Relaxed structures: Zn3Ga2Ge3N8

One point defect at a time was put into Zn3Ga2Ge3N8: Ga vacancy (site 1 of 2); Ga vacancy (site 2 of 2); Ge vacancy (site 2 of 2). The perfect cell has 32 atoms. Its lattice was held, and the atoms relaxed.

Zn3Ga2Ge3N8 (P-4), relaxed in r2SCAN+D3(BJ):
{"group": "P-4", "cell": {"a": 4.52, "c": 8.822}, "sites": [["Ga", "1a", 0, 0, 0], ["Ga", "1b", 0, 0, 0.5], ["Ge", "1d", 0.5, 0.5, 0.5], ["Ge", "2g", 0, 0.5, 0.2465], ["N", "4h", 0.2266, 0.2563, 0.1313], ["N", "4h", 0.2413, 0.7253, 0.3814], ["Zn", "1c", 0.5, 0.5, 0], ["Zn", "2g", 0, 0.5, 0.7552]]}

A neutral Ga vacancy (site 1 of 2) in Zn3Ga2Ge3N8 (P-4), 32-atom cell, spin-polarized, relaxed in r2SCAN:
{"group": "I-4", "cell": {"a": 6.405, "c": 17.727}, "sites": [["Ga", "2a", 0, 0, 0], ["Ga", "4e", 0, 0, 0.2517], ["Ge", "2c", 0, 0.5, 0.25], ["Ge", "2d", 0, 0.5, 0.75], ["Ge", "8g", 0.2465, 0.7519, 0.8757], ["N", "8g", 0.0102, 0.2674, 0.5715], ["N", "8g", 0.0143, 0.745, 0.8078], ["N", "8g", 0.0165, 0.2405, 0.0657], ["N", "8g", 0.0184, 0.7405, 0.3097], ["Zn", "4f", 0, 0.5, 0.002], ["Zn", "8g", 0.2447, 0.2537, 0.3778]]}

A neutral Ga vacancy (site 1 of 2) in Zn3Ga2Ge3N8 (P-4), 32-atom cell, spin-polarized, relaxed in PBEsol:
{"group": "I-4", "cell": {"a": 6.4, "c": 17.734}, "sites": [["Ga", "2a", 0, 0, 0], ["Ga", "4e", 0, 0, 0.2518], ["Ge", "2c", 0, 0.5, 0.25], ["Ge", "2d", 0, 0.5, 0.75], ["Ge", "8g", 0.2467, 0.7506, 0.8765], ["N", "8g", 0.0081, 0.2674, 0.571], ["N", "8g", 0.0134, 0.7457, 0.808], ["N", "8g", 0.0152, 0.2417, 0.0654], ["N", "8g", 0.0172, 0.741, 0.3102], ["Zn", "4f", 0, 0.5, 0.0013], ["Zn", "8g", 0.2458, 0.2537, 0.3775]]}

A neutral Ga vacancy (site 1 of 2) in Zn3Ga2Ge3N8 (P-4), 32-atom cell, spin-polarized, relaxed in r2SCAN+D3(BJ):
{"group": "I-4", "cell": {"a": 6.392, "c": 17.644}, "sites": [["Ga", "2a", 0, 0, 0], ["Ga", "4e", 0, 0, 0.2514], ["Ge", "2c", 0, 0.5, 0.25], ["Ge", "2d", 0, 0.5, 0.75], ["Ge", "8g", 0.2471, 0.7514, 0.876], ["N", "8g", 0.0099, 0.2659, 0.5709], ["N", "8g", 0.0143, 0.7446, 0.808], ["N", "8g", 0.0163, 0.2407, 0.0657], ["N", "8g", 0.0182, 0.7408, 0.3097], ["Zn", "4f", 0, 0.5, 0.0021], ["Zn", "8g", 0.2446, 0.2536, 0.3778]]}

A neutral Ga vacancy (site 2 of 2) in Zn3Ga2Ge3N8 (P-4), 32-atom cell, spin-polarized, relaxed in r2SCAN:
{"group": "I-4", "cell": {"a": 6.405, "c": 17.727}, "sites": [["Ga", "2d", 0, 0.5, 0.75], ["Ga", "4f", 0, 0.5, 0.0009], ["Ge", "4e", 0, 0, 0.2485], ["Ge", "8g", 0.2478, 0.7516, 0.6239], ["N", "8g", 0.012, 0.2198, 0.3151], ["N", "8g", 0.0131, 0.7401, 0.5645], ["N", "8g", 0.0164, 0.7426, 0.0658], ["N", "8g", 0.0169, 0.2431, 0.81], ["Zn", "2a", 0, 0, 0], ["Zn", "2b", 0, 0, 0.5], ["Zn", "8g", 0.2474, 0.2525, 0.1239]]}

A neutral Ga vacancy (site 2 of 2) in Zn3Ga2Ge3N8 (P-4), 32-atom cell, spin-polarized, relaxed in PBEsol (doubtful):
{"group": "I-4", "cell": {"a": 6.4, "c": 17.734}, "sites": [["Ga", "2a", 0, 0, 0], ["Ga", "4e", 0, 0, 0.2513], ["Ge", "4f", 0, 0.5, 0.0007], ["Ge", "8g", 0.2463, 0.7477, 0.6251], ["N", "8g", 0.0104, 0.7231, 0.5645], ["N", "8g", 0.0114, 0.2409, 0.8141], ["N", "8g", 0.0153, 0.244, 0.3157], ["N", "8g", 0.0154, 0.7438, 0.0604], ["Zn", "2c", 0, 0.5, 0.25], ["Zn", "2d", 0, 0.5, 0.75], ["Zn", "8g", 0.2463, 0.2473, 0.6251]]}

A neutral Ga vacancy (site 2 of 2) in Zn3Ga2Ge3N8 (P-4), 32-atom cell, spin-polarized, relaxed in r2SCAN+D3(BJ):
{"group": "I-4", "cell": {"a": 6.392, "c": 17.644}, "sites": [["Ga", "2d", 0, 0.5, 0.75], ["Ga", "4f", 0, 0.5, 0.0008], ["Ge", "4e", 0, 0, 0.2484], ["Ge", "8g", 0.248, 0.2482, 0.376], ["N", "8g", 0.0118, 0.221, 0.3147], ["N", "8g", 0.0129, 0.7405, 0.5646], ["N", "8g", 0.0161, 0.7426, 0.0657], ["N", "8g", 0.0167, 0.2433, 0.8101], ["Zn", "2a", 0, 0, 0], ["Zn", "2b", 0, 0, 0.5], ["Zn", "8g", 0.2473, 0.2526, 0.124]]}

A neutral Ge vacancy (site 2 of 2) in Zn3Ga2Ge3N8 (P-4), 32-atom cell, spin-polarized, relaxed in r2SCAN:
{"group": "I-4", "cell": {"a": 6.405, "c": 17.727}, "sites": [["Ga", "2a", 0, 0, 0], ["Ga", "2b", 0, 0, 0.5], ["Ga", "4e", 0, 0, 0.2482], ["Ge", "2d", 0, 0.5, 0.75], ["Ge", "8g", 0.2454, 0.2506, 0.623], ["N", "8g", 0.0096, 0.2449, 0.5638], ["N", "8g", 0.0118, 0.7729, 0.3179], ["N", "8g", 0.0172, 0.7408, 0.8101], ["N", "8g", 0.0188, 0.2399, 0.0654], ["Zn", "4f", 0, 0.5, 0.0023], ["Zn", "8g", 0.2438, 0.7483, 0.1236]]}

A neutral Ge vacancy (site 2 of 2) in Zn3Ga2Ge3N8 (P-4), 32-atom cell, spin-polarized, relaxed in PBEsol (doubtful):
{"group": "I-4", "cell": {"a": 6.4, "c": 17.734}, "sites": [["Ga", "2a", 0, 0, 0], ["Ga", "2b", 0, 0, 0.5], ["Ga", "4e", 0, 0, 0.2492], ["Ge", "2d", 0, 0.5, 0.75], ["Ge", "8g", 0.2462, 0.2477, 0.6243], ["N", "8g", 0.0098, 0.2472, 0.5631], ["N", "8g", 0.0099, 0.7696, 0.317], ["N", "8g", 0.0149, 0.7414, 0.8106], ["N", "8g", 0.0167, 0.2411, 0.0654], ["Zn", "4f", 0, 0.5, 0.0023], ["Zn", "8g", 0.2455, 0.7465, 0.1244]]}

A neutral Ge vacancy (site 2 of 2) in Zn3Ga2Ge3N8 (P-4), 32-atom cell, spin-polarized, relaxed in r2SCAN+D3(BJ):
{"group": "I-4", "cell": {"a": 6.392, "c": 17.644}, "sites": [["Ga", "2a", 0, 0, 0], ["Ga", "2b", 0, 0, 0.5], ["Ga", "4e", 0, 0, 0.2481], ["Ge", "2d", 0, 0.5, 0.75], ["Ge", "8g", 0.2458, 0.2501, 0.6231], ["N", "8g", 0.0095, 0.2447, 0.5639], ["N", "8g", 0.0116, 0.7717, 0.3174], ["N", "8g", 0.0171, 0.7408, 0.8102], ["N", "8g", 0.0186, 0.2402, 0.0654], ["Zn", "4f", 0, 0.5, 0.0021], ["Zn", "8g", 0.2436, 0.7482, 0.1238]]}
